Relaxed structures: TiVSi2

In TiVSi2, every Ti atom was replaced by Zr, Nb or Hf. Each began in the structure of TiVSi2, and the atoms and the lattice relaxed within its symmetry.

ZrVSi2 (Pmmm), unstable to distortion according to a learned potential, relaxed in PBE:
{"group": "Pmmm", "cell": {"a": 3.636, "b": 3.868, "c": 4.429}, "sites": [["Si", "1f", 0.5, 0.5, 0], ["Si", "1g", 0, 0.5, 0.5], ["V", "1d", 0.5, 0, 0.5], ["Zr", "1a", 0, 0, 0]]}

ZrVSi2 (Pmmm), held on the lattice of TiVSi2, relaxed in PBE:
{"group": "Pmmm", "cell": {"a": 3.443, "b": 3.771, "c": 4.249}, "sites": [["Si", "1f", 0.5, 0.5, 0], ["Si", "1g", 0, 0.5, 0.5], ["V", "1d", 0.5, 0, 0.5], ["Zr", "1a", 0, 0, 0]]}
